Relaxed structures: Co5Si

In Co5Si, every Co atom was replaced by Mn, Ru or Ir. Each began in the structure of Co5Si, and the atoms and the lattice relaxed within its symmetry.

Co5Si (Cmmm), spin-polarized, relaxed in r2SCAN (doubtful):
{"group": "Cmmm", "cell": {"a": 3.588, "b": 10.131, "c": 3.595}, "sites": [["Co", "2a", 0, 0, 0], ["Co", "4i", 0, 0.333, 0], ["Co", "4j", 0, 0.168, 0.5], ["Si", "2c", 0, 0.5, 0.5]]}

Co5Si (Cmmm), spin-polarized, relaxed in HSE06 (doubtful):
{"group": "Cmmm", "cell": {"a": 3.657, "b": 10.251, "c": 3.652}, "sites": [["Co", "2a", 0, 0, 0], ["Co", "4i", 0, 0.3365, 0], ["Co", "4j", 0, 0.1627, 0.5], ["Si", "2c", 0, 0.5, 0.5]]}

Ru5Si (Cmmm), relaxed in PBEsol:
{"group": "Cmmm", "cell": {"a": 3.73, "b": 11.434, "c": 3.734}, "sites": [["Ru", "2a", 0, 0, 0], ["Ru", "4i", 0, 0.3329, 0], ["Ru", "4j", 0, 0.1739, 0.5], ["Si", "2c", 0, 0.5, 0.5]]}

Ru5Si (Cmmm), relaxed in r2SCAN:
{"group": "Cmmm", "cell": {"a": 3.742, "b": 11.491, "c": 3.746}, "sites": [["Ru", "2a", 0, 0, 0], ["Ru", "4i", 0, 0.3332, 0], ["Ru", "4j", 0, 0.1742, 0.5], ["Si", "2c", 0, 0.5, 0.5]]}

Ru5Si (Cmmm), relaxed in HSE06:
{"group": "Cmmm", "cell": {"a": 3.713, "b": 11.479, "c": 3.721}, "sites": [["Ru", "2a", 0, 0, 0], ["Ru", "4i", 0, 0.3312, 0], ["Ru", "4j", 0, 0.1757, 0.5], ["Si", "2c", 0, 0.5, 0.5]]}

Ir5Si (Cmmm), unstable to distortion according to a learned potential, relaxed in r2SCAN:
{"group": "Cmmm", "cell": {"a": 3.853, "b": 11.418, "c": 3.789}, "sites": [["Ir", "2a", 0, 0, 0], ["Ir", "4i", 0, 0.3375, 0], ["Ir", "4j", 0, 0.1669, 0.5], ["Si", "2c", 0, 0.5, 0.5]]}

Ir5Si (Cmmm), unstable to distortion according to a learned potential, relaxed in HSE06:
{"group": "Cmmm", "cell": {"a": 3.894, "b": 11.337, "c": 3.734}, "sites": [["Ir", "2a", 0, 0, 0], ["Ir", "4i", 0, 0.3417, 0], ["Ir", "4j", 0, 0.1698, 0.5], ["Si", "2c", 0, 0.5, 0.5]]}

Ir5Si (Cmmm), held on the lattice of Co5Si, relaxed in PBEsol:
{"group": "Cmmm", "cell": {"a": 3.461, "b": 10.396, "c": 3.433}, "sites": [["Ir", "2a", 0, 0, 0], ["Ir", "4i", 0, 0.3375, 0], ["Ir", "4j", 0, 0.1648, 0.5], ["Si", "2c", 0, 0.5, 0.5]]}

Ir5Si (Cmmm), held on the lattice of Co5Si, relaxed in r2SCAN:
{"group": "Cmmm", "cell": {"a": 3.588, "b": 10.13, "c": 3.594}, "sites": [["Ir", "2a", 0, 0, 0], ["Ir", "4i", 0, 0.338, 0], ["Ir", "4j", 0, 0.1634, 0.5], ["Si", "2c", 0, 0.5, 0.5]]}

Ir5Si (Cmmm), held on the lattice of Co5Si, relaxed in HSE06:
{"group": "Cmmm", "cell": {"a": 3.654, "b": 10.263, "c": 3.652}, "sites": [["Ir", "2a", 0, 0, 0], ["Ir", "4i", 0, 0.3383, 0], ["Ir", "4j", 0, 0.1638, 0.5], ["Si", "2c", 0, 0.5, 0.5]]}
